Relaxed structures: Li2CN2

In Li2CN2, every N atom was replaced by P or As. Each began in the structure of Li2CN2, and the atoms and the lattice relaxed within its symmetry.

Li2CN2 (I4/mmm), relaxed in LDA (VASP):
{"group": "I4/mmm", "cell": {"a": 3.578, "c": 8.685}, "sites": [["C", "2a", 0, 0, 0], ["Li", "4d", 0, 0.5, 0.25], ["N", "4e", 0, 0, 0.1414]]}

Li2CN2 (I4/mmm), relaxed in WC (SIESTA):
{"group": "I4/mmm", "cell": {"a": 3.712, "c": 8.664}, "sites": [["C", "2a", 0, 0, 0], ["Li", "4d", 0, 0.5, 0.25], ["N", "4e", 0, 0, 0.1452]]}

Li2CP2 (I4/mmm), relaxed in LDA (VASP):
{"group": "I4/mmm", "cell": {"a": 4.782, "c": 9.937}, "sites": [["C", "2a", 0, 0, 0], ["Li", "4d", 0, 0.5, 0.25], ["P", "4e", 0, 0, 0.1648]]}

Li2CP2 (I4/mmm), relaxed in WC (SIESTA):
{"group": "I4/mmm", "cell": {"a": 4.999, "c": 9.573}, "sites": [["C", "2a", 0, 0, 0], ["Li", "4d", 0, 0.5, 0.25], ["P", "4e", 0, 0, 0.1746]]}

Li2CAs2 (I4/mmm), relaxed in LDA (VASP):
{"group": "I4/mmm", "cell": {"a": 5.028, "c": 10.039}, "sites": [["As", "4e", 0, 0, 0.1753], ["C", "2a", 0, 0, 0], ["Li", "4d", 0, 0.5, 0.25]]}

Li2CAs2 (I4/mmm), relaxed in r2SCAN (VASP):
{"group": "I4/mmm", "cell": {"a": 5.046, "c": 10.606}, "sites": [["As", "4e", 0, 0, 0.1658], ["C", "2a", 0, 0, 0], ["Li", "4d", 0, 0.5, 0.25]]}

Li2CAs2 (I4/mmm), relaxed in WC (SIESTA):
{"group": "I4/mmm", "cell": {"a": 5.184, "c": 9.964}, "sites": [["As", "4e", 0, 0, 0.1796], ["C", "2a", 0, 0, 0], ["Li", "4d", 0, 0.5, 0.25]]}
